Computed properties of BaMgOS (P63mc)

BaMgOS was derived from BaZnOS (P63mc) by replacing Zn by Mg.

Method
The geometry is from r2SCAN (our DFT code, 500 eV cutoff) under symmetry constraints. Values from the hybrid HSE06 (our DFT code), PBEsol (VASP) and the machine-learned potential SevenNet-l3i5 follow a separate relaxation.

Computing times, on virtual CPUs of a shared AMD EPYC server
Method | k-points | One run
r2SCAN (our DFT code) | 7×7×2 | 31 s on 1 CPU
PBEsol (VASP) | 7×7×2 | not given
DD-RSH-CAM (our DFT code) | 4×4×1 | 36 s on 1 CPU
HSE06 (our DFT code) | 5×5×2 | 64 s on 1 CPU
SevenNet-l3i5 | n/a | under 1 s on 1 CPU
One run is the wall time to compute the 8-atom cell from scratch, at fixed geometry with those k-points, plus any analysis of its bands, orbitals and charges, which differs between methods. One run of DD-RSH-CAM (our DFT code) leaves out the run for its permittivity. Semilocal runs correct the energies, forces and stresses of HSE06 (our DFT code) for a coarse k-mesh, and a single run's time leaves them out.

The formation energy's elemental references include the S8 molecule. The HSE06 k-mesh is coarse, which can put its gap about 0.05 eV off.

Structure
data_BaMgOS
_symmetry_space_group_name_H-M 'P63mc'
_symmetry_Int_Tables_number 186
_cell_length_a 4.122
_cell_length_b 4.122
_cell_length_c 12.29
_cell_angle_alpha 90
_cell_angle_beta 90
_cell_angle_gamma 120
loop_
_atom_site_label
_atom_site_fract_x
_atom_site_fract_y
_atom_site_fract_z
O1 0 0 0.0746
S1 0.3333 0.6667 0.2998
Mg1 0 0 0.229
Ba1 0.3333 0.6667 0.0016

Ba has 3 O at 2.54 Å; Mg has 1 O at 1.90 and 3 S at 2.53 Å.

Properties
Property | r2SCAN | HSE06 | PBEsol | SevenNet-l3i5
Band gap (eV) | 3.94 | 4.60 | 3.24 | n/a
Formation energy (eV/atom) | −2.419 | −2.280 | −2.226 | −2.138
Volume per atom (Å³) | 22.60 | 22.53 | 22.01 | 23.22
Mean static permittivity | 9.2 | n/a | 9.7 | n/a
Bulk modulus (GPa) | n/a | 56 | 59 | 49
Harmonic-mean electron mass (m_e) | 0.320 | 0.311 | 0.301 | n/a
Harmonic-mean hole mass (m_e) | n/a | 2.96 | 2.94 | n/a
Mean electronic permittivity | 3.78 | n/a | 4.17 | n/a

In r2SCAN the gap is indirect; the valence edge is mainly O p and S p; the conduction edge is mainly Ba s, Mg s and S s. The hybrid DD-RSH-CAM in our DFT code disagrees on the band gap, giving 5.76 eV.

Stability
At 0 K, r2SCAN finds no imaginary vibration at the zone centre.